Relaxed structures: Cd2GeTe4

In Cd2GeTe4, every Te atom was replaced by S or Se. Each began in the structure of Cd2GeTe4, and the atoms and the lattice relaxed within its symmetry.

Cd2GeTe4 (I-42m), relaxed in PBEsol (GPAW):
{"group": "I-42m", "cell": {"a": 6.396, "c": 11.455}, "sites": [["Cd", "4d", 0, 0.5, 0.25], ["Ge", "2a", 0, 0, 0], ["Te", "8i", 0.2454, 0.2454, 0.6056]]}

Cd2GeTe4 (I-42m), relaxed in HSE06 (VASP):
{"group": "I-42m", "cell": {"a": 6.566, "c": 11.594}, "sites": [["Cd", "4d", 0, 0.5, 0.25], ["Ge", "2a", 0, 0, 0], ["Te", "8i", 0.2445, 0.2445, 0.1079]]}

Cd2GeS4 (I-42m), relaxed in PBEsol (GPAW):
{"group": "I-42m", "cell": {"a": 5.863, "c": 9.958}, "sites": [["Cd", "4d", 0, 0.5, 0.25], ["Ge", "2a", 0, 0, 0], ["S", "8i", 0.2367, 0.2367, 0.1067]]}

Cd2GeS4 (I-42m), relaxed in HSE06 (VASP):
{"group": "I-42m", "cell": {"a": 6.001, "c": 10.016}, "sites": [["Cd", "4d", 0, 0.5, 0.25], ["Ge", "2a", 0, 0, 0], ["S", "8i", 0.2266, 0.2266, 0.8905]]}
